Computed properties of LaCoNiAs2 (P4/nmm)

The starting structure is a calculated one from the Open Quantum Materials Database.

Structure relaxed by r2SCAN in the program VASP. Relaxed separately: PBEsol (VASP), the machine-learned potential MACE-MPA-0 and SOGGA (VASP).

Computing times, on virtual CPUs of a shared AMD EPYC server
Method | k-points | One run
r2SCAN (VASP) | 8×8×4 | not given
r2SCAN (GPAW) | 8×8×4 | 42 min on 8 CPUs
PBEsol (VASP) | 8×8×4 | not given
SOGGA (VASP) | 8×8×4 | not given
MACE-MPA-0 | n/a | under 1 s on 1 CPU
PBEsol+DMFT (w2dynamics) | 8×8×4 | not given
One run is the wall time to compute the 10-atom cell from scratch, at fixed geometry with those k-points, plus any analysis of its bands, orbitals and charges, which differs between methods. DMFT's k-points and times are for primitive cells, which can have fewer atoms, and one run covers its bands and all the iterations of its loop.

The properties listed below are for a state with no moment on Co or Ni. SOGGA is a GGA for solids, which keeps the gradient expansion to second order. The density of states is a broadened average over interpolated bands, and can be 20% or more from the value at the Fermi level itself.

The crystal is tetragonal (P4/nmm). Its primitive cell in JSON:
{"lattice_angstrom": [[4.2174, 0.0, 0.0], [0.0, 4.2174, 0.0], [0.0, 0.0, 9.4171]], "species": ["Co", "Co", "Ni", "Ni", "As", "As", "As", "As", "La", "La"], "fractional": [[0.5, 0.0, 0.6106], [0.0, 0.5, 0.3894], [0.0, 0.0, 0.0], [0.5, 0.5, 0.0], [0.0, 0.0, 0.5], [0.5, 0.5, 0.5], [0.5, 0.0, 0.8656], [0.0, 0.5, 0.1344], [0.5, 0.0, 0.249], [0.0, 0.5, 0.751]]}

Method | Formation energy (eV/atom) | Volume per atom (Å³) | Bulk modulus (GPa) | Density of states at E_F (states/eV per atom)
r2SCAN | −0.865 | 16.75 | n/a | 0.52
PBEsol | −0.886 | 16.31 | n/a | 0.56
MACE-MPA-0 | −0.833 | 16.91 | 117 | n/a
SOGGA | −0.905 | 16.10 | n/a | 0.54

It has no band gap in r2SCAN, and the states at the Fermi level are mainly Ni d and Co d. Dynamical mean-field theory (PBEsol+DMFT in w2dynamics; U = 7.3 eV and J = 0.88 eV on Co d; U = 8.5 eV and J = 0.93 eV on Ni d; a static U of 2 eV on As p; no 4f states) describes the paramagnet at 600 K. Such results depend on U and J, and some true Mott insulators stay metals. The paramagnet is a Fermi liquid. It has a mass enhancement of 1.3 and no large unscreened d moment.

At 0 K, MACE-MPA-0 finds no imaginary vibration in a supercell of 40 atoms.